TaWS4 (P-6m2)

TaWS4 was derived from TaMoS4 (P-6m2; itself made from MoSe2 by substitution) by replacing Mo by W.

How was it computed?
The geometry is from PBE+D3(BJ) (GPAW, 550 eV cutoff) under symmetry constraints. Values from rVV10 (VASP) follow a separate relaxation.

Computing times, on virtual CPUs of a shared server
Method | k-points | One run
PBE+D3(BJ) (GPAW) | 13×13×3 | 1.7 min on 2 CPUs
rVV10 (VASP) | 13×13×3 | not given
One run is the wall time to compute the 6-atom cell from scratch, at fixed geometry with those k-points, plus any analysis of its bands, orbitals and charges, which differs between methods.

The density of states is a broadened average over interpolated bands, and can be 20% or more from the value at the Fermi level itself. The formation energy's elemental references include the S8 molecule.

Where are the atoms?
The crystal is hexagonal (P-6m2). Its primitive cell in extended XYZ format, in Å:
6
Lattice="3.228 0 0 -1.614 2.7956 0 0 0 12.0277" pbc="T T T"
S 0 1.864 7.607
S 1.614 0.932 1.547
S 0 1.864 4.421
S 1.614 0.932 10.481
W 0 1.864 0
Ta 1.614 0.932 6.014

What does the calculation predict?
Property | PBE+D3(BJ) | rVV10
Formation energy (eV/atom) | −1.060 | −1.003
Volume per atom (Å³) | 18.09 | 19.35
Density of states at E_F (states/eV per atom) | 0.39 | 0.41

It has no band gap in PBE+D3(BJ), and the states at the Fermi level are mainly Ta d and S p.